Relaxed structures: ZrVS2Se2

Biaxial strain was applied to ZrVS2Se2 in the (0001) plane. Positive strain is tensile. Indices refer to the conventional cell of the ordered crystal (P-3m1). The atoms and the rest of the lattice relaxed, so that the only stress is the imposed one.

ZrVS2Se2 (P-3m1), -2% biaxial strain in the (0001) plane, spin-polarized, relaxed in rev-vdW-DF2 (VASP):
{"group": "P-3m1", "cell": {"a": 3.458, "c": 11.881}, "sites": [["S", "2d", "1/3", "2/3", 0.369], ["Se", "2d", "1/3", "2/3", 0.8718], ["V", "1a", 0, 0, 0], ["Zr", "1b", 0, 0, 0.5]]}

ZrVS2Se2 (P-3m1), -1% biaxial strain in the (0001) plane, spin-polarized, relaxed in rev-vdW-DF2 (VASP):
{"group": "P-3m1", "cell": {"a": 3.493, "c": 11.829}, "sites": [["S", "2d", "1/3", "2/3", 0.3697], ["Se", "2d", "1/3", "2/3", 0.8726], ["V", "1a", 0, 0, 0], ["Zr", "1b", 0, 0, 0.5]]}

ZrVS2Se2 (P-3m1), +1% biaxial strain in the (0001) plane, spin-polarized, relaxed in rev-vdW-DF2 (VASP):
{"group": "P-3m1", "cell": {"a": 3.563, "c": 11.721}, "sites": [["S", "2d", "1/3", "2/3", 0.3714], ["Se", "2d", "1/3", "2/3", 0.874], ["V", "1a", 0, 0, 0], ["Zr", "1b", 0, 0, 0.5]]}

ZrVS2Se2 (P-3m1), +2% biaxial strain in the (0001) plane, spin-polarized, relaxed in rev-vdW-DF2 (VASP):
{"group": "P-3m1", "cell": {"a": 3.599, "c": 11.653}, "sites": [["S", "2d", "1/3", "2/3", 0.3721], ["Se", "2d", "1/3", "2/3", 0.8746], ["V", "1a", 0, 0, 0], ["Zr", "1b", 0, 0, 0.5]]}

ZrVS2Se2 (P-3m1), +2% biaxial strain in the (0001) plane, other dimensions held, spin-polarized, relaxed in rev-vdW-DF2 (VASP):
{"group": "P-3m1", "cell": {"a": 3.599, "c": 11.765}, "sites": [["S", "2d", "1/3", "2/3", 0.3732], ["Se", "2d", "1/3", "2/3", 0.8756], ["V", "1a", 0, 0, 0], ["Zr", "1b", 0, 0, 0.5]]}
